Relaxed structures from a DFT study of Mo on Te's site in TeO2 (P41212)

They can include metastable forms and reference structures, such as a clean host or a free molecule. Learned potentials proposed many of the starting structures, and made any amorphous part.

A periodic cell (32 O and 16 Te atoms), relaxed in HSE06:
48
Lattice="-9.6885 0 0 0 -9.6885 0 -4.8443 -4.8443 7.7035" pbc="T T T"
Te -9.539 -9.542 0.001
Te -9.546 -4.691 -0.001
Te -4.691 -4.7 0.004
O -7.963 -5.993 0.505
O -3.123 -6.003 0.52
O -7.962 -1.163 0.508
O -3.119 -1.154 0.509
O -9.006 -8.426 1.399
O -4.162 -8.419 1.399
O -9.009 -3.567 1.394
O -4.167 -3.57 1.398
Te -7.433 -7.113 1.909
Te -2.582 -7.125 1.92
Te -7.431 -2.277 1.914
Te -2.586 -2.27 1.915
O -10.955 -10.384 2.433
O -6.116 -10.386 2.434
O -10.954 -5.539 2.428
O -6.106 -5.543 2.421
O -8.537 -11.443 3.329
O -3.691 -11.428 3.325
O -8.533 -6.586 3.321
O -3.684 -6.604 3.335
Te -9.848 -9.872 3.85
Te -5.015 -9.862 3.853
Te -9.856 -5.018 3.851
Te -5.016 -5.028 3.852
O -11.445 -8.58 4.375
O -6.613 -8.586 4.375
O -11.449 -3.74 4.373
O -6.607 -3.727 4.367
O -10.369 -11.005 5.241
O -10.362 -6.153 5.244
O -5.544 -6.164 5.234
O -5.522 -10.994 5.253
Te -11.969 -12.296 5.767
Te -7.117 -12.291 5.768
Te -7.134 -7.451 5.769
Te -11.968 -7.446 5.766
O -13.298 -8.994 6.279
O -8.434 -9.008 6.293
O -13.291 -4.162 6.281
O -8.447 -4.157 6.284
O -10.871 -12.827 7.19
O -6.028 -12.825 7.193
O -10.875 -7.988 7.187
O -6.027 -7.97 7.188
Te -9.543 -14.383 7.702

A periodic cell (32 O and 16 Te atoms), relaxed in DD-RSH-CAM:
48
Lattice="-9.6885 0 0 0 -9.6885 0 -4.8443 -4.8443 7.7035" pbc="T T T"
Te -9.512 -9.522 0.006
Te -4.672 -9.519 0.004
Te -9.521 -4.675 0.002
Te -4.67 -4.68 0.011
O -7.975 -5.971 0.543
O -7.974 -1.143 0.544
O -3.13 -1.131 0.546
O -3.138 -5.98 0.56
O -8.994 -8.405 1.379
O -4.154 -8.398 1.379
O -9.003 -3.545 1.37
O -4.157 -3.546 1.374
Te -7.453 -7.091 1.918
Te -2.609 -7.107 1.931
Te -7.459 -2.261 1.923
Te -2.613 -2.25 1.925
O -6.134 -5.558 2.45
O -10.988 -10.403 2.47
O -6.146 -10.406 2.469
O -10.983 -5.557 2.462
O -8.571 -11.437 3.305
O -3.723 -11.422 3.307
O -8.558 -6.575 3.303
O -3.715 -6.601 3.32
Te -9.875 -9.899 3.855
Te -5.042 -9.89 3.856
Te -5.042 -5.055 3.857
Te -9.881 -5.044 3.854
O -11.432 -8.602 4.402
O -6.603 -8.608 4.4
O -11.437 -3.759 4.397
O -6.595 -3.752 4.395
O -10.386 -11.028 5.222
O -5.54 -11.016 5.232
O -10.382 -6.174 5.222
O -5.569 -6.186 5.209
Te -11.943 -12.323 5.773
Te -7.092 -12.321 5.774
Te -11.944 -7.474 5.772
Te -7.116 -7.486 5.776
O -13.264 -8.993 6.313
O -8.408 -9.007 6.325
O -13.254 -4.162 6.318
O -8.407 -4.158 6.321
O -10.831 -12.84 7.159
O -5.989 -12.839 7.161
O -10.838 -7.997 7.157
O -5.998 -7.997 7.159

A periodic cell (1 Mo, 32 O and 15 Te atoms, charge -1, net moment 1 μB), relaxed in HSE06:
48
Lattice="-9.6885 0 0 0 -9.6885 0 -4.8443 -4.8443 7.7035" pbc="T T T"
Te -4.763 -4.67 0.014
O -7.979 -6.062 0.459
O -3.19 -5.959 0.511
O -3.299 -1.16 0.49
O -7.96 -1.045 0.465
O -9.011 -3.564 1.284
O -4.181 -3.514 1.322
O -4.212 -8.395 1.366
O -9.015 -8.368 1.517
Te -7.466 -2.221 1.819
Te -2.604 -2.218 1.847
Te -7.435 -7.131 1.925
Te -2.624 -7.126 1.88
O -6.09 -5.485 2.226
O -6.109 -10.375 2.378
O -11.018 -10.306 2.367
O -10.936 -5.571 2.409
O -8.592 -11.407 3.229
O -3.681 -11.392 3.292
O -3.695 -6.701 3.331
O -8.443 -6.508 3.38
Te -4.997 -9.862 3.786
Te -9.859 -9.829 3.759
Te -9.861 -4.972 3.812
Te -5.183 -5.196 3.899
O -11.393 -3.627 4.239
O -6.648 -8.583 4.317
O -11.438 -8.5 4.326
O -6.69 -3.722 4.334
O -5.514 -10.987 5.177
O -10.37 -10.926 5.172
O -10.408 -6.072 5.231
Te -11.987 -12.257 5.67
Te -12.007 -7.403 5.719
Te -7.091 -12.291 5.757
Te -7.203 -7.525 5.752
O -13.315 -9.003 6.211
O -8.566 -8.893 6.202
O -13.163 -4.114 6.171
O -8.423 -4.132 6.294
O -10.843 -12.736 7.091
O -5.922 -12.735 7.143
O -6.135 -8.234 7.093
O -10.951 -7.941 7.17
O -5.682 -5.719 7.242
Te -9.61 -14.328 7.647
Mo -14.264 -14.218 7.636
Te -14.368 -9.61 7.644

A periodic cell (1 Mo, 32 O and 15 Te atoms, charge -1, net moment 1 μB), relaxed in DD-RSH-CAM:
48
Lattice="-9.6885 0 0 0 -9.6885 0 -4.8443 -4.8443 7.7035" pbc="T T T"
Te -4.741 -4.638 0.012
O -7.955 -6.008 0.47
O -3.201 -5.917 0.538
O -3.29 -1.128 0.489
O -7.996 -1.039 0.519
O -4.189 -8.372 1.326
O -8.998 -3.551 1.276
O -4.166 -3.475 1.301
O -9.007 -8.314 1.469
Te -7.49 -2.212 1.835
Te -2.633 -2.195 1.832
Te -7.464 -7.092 1.908
Te -2.64 -7.098 1.868
O -6.102 -5.483 2.237
O -10.965 -10.298 2.301
O -6.139 -10.393 2.421
O -10.964 -5.576 2.439
O -8.608 -11.405 3.223
O -3.668 -11.343 3.26
O -3.711 -6.696 3.296
O -8.465 -6.475 3.34
Te -9.869 -9.846 3.73
Te -5.033 -9.881 3.806
Te -9.89 -5.002 3.822
Te -5.198 -5.226 3.892
O -11.441 -8.54 4.333
O -11.414 -3.696 4.307
O -6.63 -8.625 4.392
O -6.682 -3.766 4.369
O -10.408 -10.954 5.092
O -5.511 -11.04 5.155
O -10.405 -6.13 5.202
Te -11.974 -12.283 5.686
Te -11.979 -7.437 5.703
Te -7.08 -12.322 5.757
Te -7.168 -7.542 5.788
O -13.33 -8.97 6.237
O -8.557 -8.865 6.238
O -13.137 -4.081 6.272
O -8.421 -4.126 6.299
O -5.941 -12.775 7.135
O -10.796 -12.72 7.062
O -6.145 -8.258 7.136
O -10.943 -7.963 7.144
O -5.634 -5.72 7.128
Te -9.597 -14.297 7.641
Mo -14.269 -14.228 7.657
Te -14.344 -9.596 7.66

A periodic cell (1 Mo, 32 O and 15 Te atoms, charge +1, net moment 1 μB), relaxed in DD-RSH-CAM:
48
Lattice="-9.6885 0 0 0 -9.6885 0 -4.8443 -4.8443 7.7035" pbc="T T T"
Te -4.639 -9.508 0.02
Te -9.478 -4.713 0.019
Te -4.636 -4.654 0.013
O -9.758 -1.097 0.18
O -3.08 -5.975 0.514
O -7.917 -6.052 0.564
O -3.123 -1.075 0.572
O -8.838 -8.549 1.398
O -4.134 -8.359 1.38
O -8.974 -3.613 1.427
O -4.054 -3.545 1.368
Te -2.593 -7.077 1.916
Te -7.51 -2.212 1.924
Te -2.554 -2.21 1.926
Te -7.267 -7.017 1.99
O -6.08 -5.486 2.436
O -6.093 -10.472 2.494
O -10.947 -5.567 2.484
O -11.035 -10.334 2.59
O -3.689 -11.471 3.329
O -8.469 -6.601 3.328
O -3.705 -6.553 3.296
O -8.529 -11.452 3.408
Te -4.996 -9.949 3.891
Te -9.855 -9.805 3.879
Te -9.825 -5.049 3.855
Te -4.971 -5.038 3.87
O -6.573 -8.635 4.373
O -6.597 -3.774 4.384
O -11.304 -3.653 4.368
O -11.375 -8.564 4.461
O -5.528 -6.196 5.171
O -10.382 -6.146 5.235
O -5.546 -11.087 5.255
O -10.301 -10.941 5.299
Te -7.174 -12.327 5.694
Te -11.774 -12.188 5.727
Te -7.067 -7.525 5.763
Te -11.903 -7.444 5.831
O -8.455 -8.996 6.254
O -13.177 -4.198 6.341
O -8.428 -4.154 6.284
O -13.187 -8.992 6.368
O -6.088 -12.974 7.13
O -6.024 -8.204 7.126
O -10.791 -12.8 7.159
O -10.79 -7.937 7.219
Mo -14.336 -14.023 7.622

A periodic cell (1 Mo, 32 O and 15 Te atoms, charge +1, atomic moments summing to 0.7 μB), relaxed in r2SCAN:
48
Lattice="-9.6885 0 0 0 -9.6885 0 -4.8443 -4.8443 7.7035" pbc="T T T"
Te -4.671 -9.546 0.007
Te -9.519 -4.741 0.031
Te -4.678 -4.668 0.018
O -9.705 -1.195 0.181
O -7.921 -6.09 0.533
O -3.071 -6.007 0.47
O -3.079 -1.1 0.518
O -8.786 -8.61 1.423
O -4.156 -8.396 1.409
O -4.074 -3.562 1.407
O -8.99 -3.634 1.472
Te -2.568 -7.113 1.911
Te -2.502 -2.23 1.918
Te -7.233 -7.066 1.982
Te -7.47 -2.234 1.954
O -10.931 -5.542 2.449
O -6.063 -5.452 2.395
O -6.054 -10.437 2.459
O -10.985 -10.294 2.545
O -3.69 -6.586 3.325
O -3.646 -11.471 3.356
O -8.45 -6.638 3.352
O -8.483 -11.472 3.497
Te -4.956 -9.9 3.894
Te -9.821 -9.761 3.897
Te -9.793 -5.012 3.85
Te -4.943 -4.994 3.859
O -6.595 -8.604 4.345
O -6.609 -3.737 4.346
O -11.325 -3.62 4.327
O -11.425 -8.541 4.432
O -5.508 -6.149 5.206
O -5.504 -11.054 5.29
O -10.299 -10.912 5.342
O -10.37 -6.125 5.259
Te -7.201 -12.28 5.688
Te -11.824 -12.163 5.729
Te -7.106 -7.471 5.759
Te -11.96 -7.405 5.828
O -8.521 -8.984 6.209
O -8.458 -4.164 6.236
O -13.237 -9.01 6.333
O -13.164 -4.234 6.303
O -6.097 -13.011 7.149
O -10.823 -12.788 7.192
O -6.101 -8.215 7.16
O -10.856 -7.896 7.268
Mo -14.326 -14.078 7.624
